Relaxed structures: CaGeO3

In CaGeO3, every Ge atom was replaced by Ti, Zr or Sn. Each began in the structure of CaGeO3, and the atoms and the lattice relaxed within its symmetry.

CaGeO3 (Pm-3m), relaxed in optB88-vdW (CP2K):
{"group": "Pm-3m", "cell": {"a": 3.774}, "sites": [["Ca", "1a", 0, 0, 0], ["Ge", "1b", 0.5, 0.5, 0.5], ["O", "3c", 0, 0.5, 0.5]]}

CaTiO3 (Pm-3m), unstable to distortion according to a learned potential, relaxed in HISS (our DFT code):
{"group": "Pm-3m", "cell": {"a": 3.828}, "sites": [["Ca", "1a", 0, 0, 0], ["O", "3c", 0, 0.5, 0.5], ["Ti", "1b", 0.5, 0.5, 0.5]]}

CaZrO3 (Pm-3m), unstable to distortion according to a learned potential, relaxed in LDA (Quantum ESPRESSO):
{"group": "Pm-3m", "cell": {"a": 4.065}, "sites": [["Ca", "1a", 0, 0, 0], ["O", "3c", 0, 0.5, 0.5], ["Zr", "1b", 0.5, 0.5, 0.5]]}

CaZrO3 (Pm-3m), unstable to distortion according to a learned potential, relaxed in HISS (our DFT code):
{"group": "Pm-3m", "cell": {"a": 4.092}, "sites": [["Ca", "1a", 0, 0, 0], ["O", "3c", 0, 0.5, 0.5], ["Zr", "1b", 0.5, 0.5, 0.5]]}

CaZrO3 (Pm-3m), unstable to distortion according to a learned potential, relaxed in optB88-vdW (CP2K):
{"group": "Pm-3m", "cell": {"a": 4.136}, "sites": [["Ca", "1a", 0, 0, 0], ["O", "3c", 0, 0.5, 0.5], ["Zr", "1b", 0.5, 0.5, 0.5]]}

CaSnO3 (Pm-3m), unstable to distortion according to a learned potential, relaxed in HISS (our DFT code):
{"group": "Pm-3m", "cell": {"a": 3.991}, "sites": [["Ca", "1a", 0, 0, 0], ["O", "3c", 0, 0.5, 0.5], ["Sn", "1b", 0.5, 0.5, 0.5]]}

CaSnO3 (Pm-3m), unstable to distortion according to a learned potential, relaxed in optB88-vdW (CP2K):
{"group": "Pm-3m", "cell": {"a": 4.059}, "sites": [["Ca", "1a", 0, 0, 0], ["O", "3c", 0, 0.5, 0.5], ["Sn", "1b", 0.5, 0.5, 0.5]]}

CaZrO3 (Pm-3m), held on the lattice of CaGeO3, relaxed in HSE06 (our DFT code):
{"group": "Pm-3m", "cell": {"a": 3.731}, "sites": [["Ca", "1a", 0, 0, 0], ["O", "3c", 0, 0.5, 0.5], ["Zr", "1b", 0.5, 0.5, 0.5]]}

CaZrO3 (Pm-3m), held on the lattice of CaGeO3, relaxed in PBEsol (VASP):
{"group": "Pm-3m", "cell": {"a": 3.74}, "sites": [["Ca", "1a", 0, 0, 0], ["O", "3c", 0, 0.5, 0.5], ["Zr", "1b", 0.5, 0.5, 0.5]]}

CaZrO3 (Pm-3m), held on the lattice of CaGeO3, relaxed in r2SCAN (our DFT code):
{"group": "Pm-3m", "cell": {"a": 3.733}, "sites": [["Ca", "1a", 0, 0, 0], ["O", "3c", 0, 0.5, 0.5], ["Zr", "1b", 0.5, 0.5, 0.5]]}

CaZrO3 (Pm-3m), held on the lattice of CaGeO3, relaxed in LDA (Quantum ESPRESSO):
{"group": "Pm-3m", "cell": {"a": 3.702}, "sites": [["Ca", "1a", 0, 0, 0], ["O", "3c", 0, 0.5, 0.5], ["Zr", "1b", 0.5, 0.5, 0.5]]}

CaZrO3 (Pm-3m), held on the lattice of CaGeO3, relaxed in HISS (our DFT code):
{"group": "Pm-3m", "cell": {"a": 3.71}, "sites": [["Ca", "1a", 0, 0, 0], ["O", "3c", 0, 0.5, 0.5], ["Zr", "1b", 0.5, 0.5, 0.5]]}

CaZrO3 (Pm-3m), held on the lattice of CaGeO3, relaxed in optB88-vdW (CP2K):
{"group": "Pm-3m", "cell": {"a": 3.774}, "sites": [["Ca", "1a", 0, 0, 0], ["O", "3c", 0, 0.5, 0.5], ["Zr", "1b", 0.5, 0.5, 0.5]]}
